Computed properties of Ba3LaSr4Zn2 (Amm2)

This crystal was derived from Ba2Sr2Zn (I4/mmm) by replacing 25% of the Ba by La in an ordered pattern.

Method
We optimised the atoms and lattice with plane-wave r2SCAN in VASP, keeping the symmetry. For comparison we relaxed it with PBEsol (VASP) and the machine-learned potential SevenNet-l3i5.

Computing times, on virtual CPUs of a shared Intel Xeon server
Method | k-points | One run
r2SCAN (VASP) | 5×5×5 | 15 min on 16 CPUs
PBEsol (VASP) | 5×5×5 | 5 min on 8 CPUs
SevenNet-l3i5 | n/a | under 1 s on 1 CPU
One run is the wall time to compute the 10-atom cell from scratch, at fixed geometry with those k-points, plus any analysis of its bands, orbitals and charges, which differs between methods.

The density of states is a broadened average over interpolated bands, and can be 20% or more from the value at the Fermi level itself.

Structure
The crystal is orthorhombic, Amm2 (No. 38), with a = 5.810 Å, b = 5.813 Å, c = 27.371 Å. Its sites are Zn 2a (0, 0, 0.9921), 2b (1/2, 0, 0.4918); Sr 2a (0, 0, 0.1947), 2b (1/2, 0, 0.6956), 2b (1/2, 0, 0.3138), 2a (0, 0, 0.8138); La 2a (0, 0, 0.4396); Ba 2b (1/2, 0, 0.9268), 2b (1/2, 0, 0.0639), 2a (0, 0, 0.5678).

Properties
Property | Method and value
Formation energy (eV/atom) | r2SCAN gives −0.063, PBEsol gives −0.040, SevenNet-l3i5 gives −0.068
Volume per atom (Å³) | r2SCAN gives 46.22, PBEsol gives 42.59, SevenNet-l3i5 gives 46.42
Bulk modulus (GPa) | SevenNet-l3i5 gives 14
Density of states within 0.4 eV of E_F (states/eV per atom) | r2SCAN gives 1.13, PBEsol gives 1.24

It has no band gap in r2SCAN.

Stability
At 0 K, SevenNet-l3i5 finds no imaginary vibration in a supercell of 40 atoms. Its r2SCAN energy of mixing from Ba2Sr2Zn and La2Sr2Zn in the I4/mmm structure is +15 meV/atom.